Crystal record: Ti2TaMoRu4 (P4/mmm)

This crystal was derived from Ti2TaNbRu4 (P4/mmm; itself made from NbRu by substitution) by replacing Nb by Mo.

How was it computed?
r2SCAN: meta-GGA DFT (VASP), gave the structure
PBE: plane-wave DFT (VASP), relaxed for itself
PET-OMat-S: machine-learned potential, relaxed for itself
WC: all-electron DFT with the Wu-Cohen GGA (FLEUR), at the r2SCAN geometry

Computing times, on virtual CPUs of a shared server
Method | k-points | One run
r2SCAN (VASP) | 8×8×6 | not given
r2SCAN (GPAW) | 8×8×6 | 3.6 min on 8 CPUs
PBE (VASP) | 8×8×6 | not given
WC (FLEUR) | 8×8×6 | not given
PET-OMat-S | n/a | under 1 s on 1 CPU
One run is the wall time to compute the 8-atom cell from scratch, at fixed geometry with those k-points, plus any analysis of its bands, orbitals and charges, which differs between methods.

The density of states is a broadened average over interpolated bands, and can be 20% or more from the value at the Fermi level itself.

Where are the atoms?
The crystal is tetragonal (P4/mmm). Its primitive cell in POSCAR format:
Ti2TaMoRu4
1.0
3.0733 0 3.0733
3.0733 0 -3.0733
0 6.3185 0
Ti Mo Ru Ta
2 1 4 1
Direct
0 0 0
0 0 0.5
0.5 0.5 0.5
0.5 0 0.7565
0 0.5 0.7565
0.5 0 0.2435
0 0.5 0.2435
0.5 0.5 0

What is known of its stability?
At 0 K, PET-OMat-S finds it unstable, with imaginary vibration in a supercell of 64 atoms (down to 84i cm⁻¹).

What does the calculation predict?
Method | Formation energy (eV/atom) | Volume per atom (Å³) | Bulk modulus (GPa) | Density of states at E_F (states/eV per atom)
r2SCAN | −0.406 | 14.92 | n/a | 1.04
PBE | −0.350 | 15.10 | n/a | 1.13
PET-OMat-S | −0.350 | 15.09 | 221 | n/a
WC | n/a | n/a | n/a | 1.13

It has no band gap in r2SCAN, and the states at the Fermi level are mainly Ru d and Mo d.